Crystal record: PbCd3S4 (R3m)

This crystal was built from PbCd3Te4 (R3m; itself made from CdTe by substitution) by replacing Te by S.

How was it computed?
Structure relaxed by PBEsol in the program VASP. Relaxed separately: the machine-learned potential SevenNet-0.

Computing times, on virtual CPUs of a shared server
Method | k-points | One run
PBEsol (VASP) | 7×7×7 | 4.9 min on 1 CPU
SevenNet-0 | n/a | under 1 s on 1 CPU
One run is the wall time to compute the 8-atom cell from scratch, at fixed geometry with those k-points, plus any analysis of its bands, orbitals and charges, which differs between methods.

A machine-learned potential finds that this structure, once disturbed, distorts and gains at least 42 meV per atom. Spin-orbit coupling is left out of the properties listed below, though the crystal holds Pb. The formation energy's elemental references include the S8 molecule. In PBEsol, the valence edge lies off the points of symmetry and was only roughly located, which at times puts the hole mass 10% or more off.

Where are the atoms?
The crystal is trigonal (R3m). Its primitive cell in extended XYZ format, in Å:
8
Lattice="-4.1578 0 0 2.0789 -3.6008 0 2.0789 1.2003 14.3832" pbc="T T T"
Cd 0 -2.401 14.114
Cd 0 0 10.786
Cd 2.079 -1.2 7.455
S 0 -2.401 11.562
S 0 0 8.226
S -2.079 -1.2 4.897
S 0 -2.401 0.55
Pb 0 -2.401 3.538

Cd has 4 S at 2.52 to 2.56 Å; Pb has 4 S at 2.76 to 2.99 Å.

What is known of its stability?
At 0 K, SevenNet-0 finds it unstable against strain.

What does the calculation predict?
Band gap (eV): PBEsol gives 1.28
Formation energy (eV/atom): PBEsol gives −0.520, SevenNet-0 gives −0.577
Volume per atom (Å³): PBEsol gives 26.92, SevenNet-0 gives 28.16
Harmonic-mean electron mass (m_e): PBEsol gives 0.262
Harmonic-mean hole mass (m_e): PBEsol gives 0.90

In PBEsol the gap is indirect; the valence edge is mainly S p; the conduction edge is mainly Cd s and S s.